Hf2ZrSe4Te2 (C2/m)

The starting structure is that of HfSe2 (P-3m1), with 1/3 of the Hf replaced by Zr and 1/3 of the Se replaced by Te in one ordered arrangement.

How was it computed?
PBE+D3(BJ): plane-wave DFT (VASP), gave the structure

Computing times, on virtual CPUs of a shared server
Method | k-points | One run
PBE+D3(BJ) (VASP) | 9×9×4 | 3.5 min on 6 CPUs
One run is the wall time to compute the 9-atom cell from scratch, at fixed geometry with those k-points, plus any analysis of its bands, orbitals and charges, which differs between methods.

The density of states is a broadened average over interpolated bands, and can be 20% or more from the value at the Fermi level itself.

What does the calculation predict?
Property | PBE+D3(BJ)
Formation energy (eV/atom) | −1.158
Volume per atom (Å³) | 25.98
Density of states at E_F (states/eV per atom) | 0.17

It has no band gap in PBE+D3(BJ).

Where are the atoms?
The crystal is monoclinic, C2/m (No. 12), with a = 14.329 Å, b = 3.770 Å, c = 9.011 Å, β = 106.1°. Its sites are Se 4i (0.0279, 0, 0.804), 4i (0.6932, 0, 0.134); Zr 2b (0, 1/2, 0); Te 4i (0.3701, 0, 0.456); Hf 4i (0.1630, 0, 0.323).